Relaxed structures: ZrCl3

One point defect at a time was put into ZrCl3: Cl vacancy; O interstitial. The perfect cell has 24 atoms. Its lattice was held, and the atoms relaxed.

A neutral Cl vacancy in ZrCl3 (P63/mcm), 24-atom cell, relaxed in PBE+D3(BJ) (VASP):
23
Lattice="3.1686 -5.4882 -6.0079 -6.3372 0 -6.0079 3.1686 5.4882 -6.0079" pbc="T T T"
Zr 0.005 0 -15.045
Cl -2.138 -3.669 -13.522
Cl 1.027 -1.771 -13.529
Cl -2.054 0 -13.541
Cl 1.027 1.771 -13.529
Cl -2.138 3.669 -13.522
Zr -0.009 0 -12.035
Cl -1.04 -1.763 -10.514
Cl 2.035 0 -10.516
Cl -1.04 1.763 -10.514
Zr -0.005 0 -8.989
Cl 0.999 -1.794 -7.495
Cl -2.053 0 -7.486
Cl 0.999 1.794 -7.495
Zr -6.238 0 -6.013
Zr 0.009 0 -5.985
Cl 2.091 -3.762 -4.588
Cl 2.091 3.762 -4.588
Cl -4.221 0 -4.475
Cl 2.111 0 -4.518
Cl -1.079 -1.73 -4.43
Cl -1.079 1.73 -4.43
Zr 0.08 0 -3.002

A neutral O interstitial in ZrCl3 (P63/mcm), 24-atom cell, relaxed in PBE+D3(BJ) (VASP):
25
Lattice="3.1686 -5.4882 -6.0079 -6.3372 0 -6.0079 3.1686 5.4882 -6.0079" pbc="T T T"
Zr -0.15 0.202 -14.9
Cl 0.89 -1.573 -13.467
Cl 1.008 1.932 -13.488
Cl -2.169 0.145 -13.409
Cl 4.108 0.251 -13.338
Zr -0.11 0.269 -11.961
Cl 2.008 0.155 -10.574
Cl -1.139 1.928 -10.601
Cl -0.934 -1.73 -10.538
Cl 5.155 -1.519 -10.473
Cl -1.326 5.366 -10.376
Cl 2.581 -2.406 -8.668
Zr 0.548 -0.862 -8.721
Cl -1.813 -0.116 -7.856
Cl 1.007 1.384 -7.657
Cl 3.797 3.916 -7.536
Cl -4.766 1.472 -7.271
O 0.546 -1.574 -6.932
Zr 3.049 -5.261 -5.95
Zr -0.189 -0.07 -5.877
Cl -1.812 1.454 -4.848
Cl 1.774 0.483 -4.451
Cl 2.194 -3.419 -4.449
Cl -1.111 -1.639 -4.179
Zr -0.242 0.48 -2.899
